Relaxed structures: Li2CN2

Biaxial strain was applied to Li2CN2 in the (001) plane. Positive strain is tensile. The atoms and the rest of the lattice relaxed, so that the only stress is the imposed one.

Li2CN2 (I4/mmm), -3% biaxial strain in the (001) plane, relaxed in PBEsol (Quantum ESPRESSO):
{"group": "I4/mmm", "cell": {"a": 3.548, "c": 8.854}, "sites": [["C", "2a", 0, 0, 0], ["Li", "4d", 0, 0.5, 0.25], ["N", "4e", 0, 0, 0.1393]]}

Li2CN2 (I4/mmm), -3% biaxial strain in the (001) plane, relaxed in LDA (VASP):
{"group": "I4/mmm", "cell": {"a": 3.457, "c": 8.841}, "sites": [["C", "2a", 0, 0, 0], ["Li", "4d", 0, 0.5, 0.25], ["N", "4e", 0, 0, 0.1387]]}

Li2CN2 (I4/mmm), -3% biaxial strain in the (001) plane, relaxed in r2SCAN (VASP):
{"group": "I4/mmm", "cell": {"a": 3.539, "c": 8.844}, "sites": [["C", "2a", 0, 0, 0], ["Li", "4d", 0, 0.5, 0.25], ["N", "4e", 0, 0, 0.1389]]}

Li2CN2 (I4/mmm), -1.5% biaxial strain in the (001) plane, relaxed in PBEsol (Quantum ESPRESSO):
{"group": "I4/mmm", "cell": {"a": 3.603, "c": 8.775}, "sites": [["C", "2a", 0, 0, 0], ["Li", "4d", 0, 0.5, 0.25], ["N", "4e", 0, 0, 0.1407]]}

Li2CN2 (I4/mmm), -1.5% biaxial strain in the (001) plane, relaxed in LDA (VASP):
{"group": "I4/mmm", "cell": {"a": 3.511, "c": 8.763}, "sites": [["C", "2a", 0, 0, 0], ["Li", "4d", 0, 0.5, 0.25], ["N", "4e", 0, 0, 0.14]]}

Li2CN2 (I4/mmm), -1.5% biaxial strain in the (001) plane, relaxed in r2SCAN (VASP):
{"group": "I4/mmm", "cell": {"a": 3.594, "c": 8.777}, "sites": [["C", "2a", 0, 0, 0], ["Li", "4d", 0, 0.5, 0.25], ["N", "4e", 0, 0, 0.1401]]}

Li2CN2 (I4/mmm), +1.5% biaxial strain in the (001) plane, relaxed in PBEsol (Quantum ESPRESSO):
{"group": "I4/mmm", "cell": {"a": 3.713, "c": 8.61}, "sites": [["C", "2a", 0, 0, 0], ["Li", "4d", 0, 0.5, 0.25], ["N", "4e", 0, 0, 0.1435]]}

Li2CN2 (I4/mmm), +1.5% biaxial strain in the (001) plane, relaxed in LDA (VASP):
{"group": "I4/mmm", "cell": {"a": 3.618, "c": 8.601}, "sites": [["C", "2a", 0, 0, 0], ["Li", "4d", 0, 0.5, 0.25], ["N", "4e", 0, 0, 0.1429]]}

Li2CN2 (I4/mmm), +1.5% biaxial strain in the (001) plane, relaxed in r2SCAN (VASP):
{"group": "I4/mmm", "cell": {"a": 3.704, "c": 8.631}, "sites": [["C", "2a", 0, 0, 0], ["Li", "4d", 0, 0.5, 0.25], ["N", "4e", 0, 0, 0.1426]]}

Li2CN2 (I4/mmm), +3% biaxial strain in the (001) plane, relaxed in PBEsol (Quantum ESPRESSO):
{"group": "I4/mmm", "cell": {"a": 3.768, "c": 8.524}, "sites": [["C", "2a", 0, 0, 0], ["Li", "4d", 0, 0.5, 0.25], ["N", "4e", 0, 0, 0.1451]]}

Li2CN2 (I4/mmm), +3% biaxial strain in the (001) plane, relaxed in LDA (VASP):
{"group": "I4/mmm", "cell": {"a": 3.671, "c": 8.516}, "sites": [["C", "2a", 0, 0, 0], ["Li", "4d", 0, 0.5, 0.25], ["N", "4e", 0, 0, 0.1444]]}

Li2CN2 (I4/mmm), +3% biaxial strain in the (001) plane, relaxed in r2SCAN (VASP):
{"group": "I4/mmm", "cell": {"a": 3.758, "c": 8.554}, "sites": [["C", "2a", 0, 0, 0], ["Li", "4d", 0, 0.5, 0.25], ["N", "4e", 0, 0, 0.144]]}

Li2CN2 (I4/mmm), +3% biaxial strain in the (001) plane, other dimensions held, relaxed in PBEsol (Quantum ESPRESSO):
{"group": "I4/mmm", "cell": {"a": 3.768, "c": 8.694}, "sites": [["C", "2a", 0, 0, 0], ["Li", "4d", 0, 0.5, 0.25], ["N", "4e", 0, 0, 0.1424]]}

Li2CN2 (I4/mmm), +3% biaxial strain in the (001) plane, other dimensions held, relaxed in LDA (VASP):
{"group": "I4/mmm", "cell": {"a": 3.671, "c": 8.684}, "sites": [["C", "2a", 0, 0, 0], ["Li", "4d", 0, 0.5, 0.25], ["N", "4e", 0, 0, 0.1418]]}

Li2CN2 (I4/mmm), +3% biaxial strain in the (001) plane, other dimensions held, relaxed in r2SCAN (VASP):
{"group": "I4/mmm", "cell": {"a": 3.758, "c": 8.711}, "sites": [["C", "2a", 0, 0, 0], ["Li", "4d", 0, 0.5, 0.25], ["N", "4e", 0, 0, 0.1416]]}
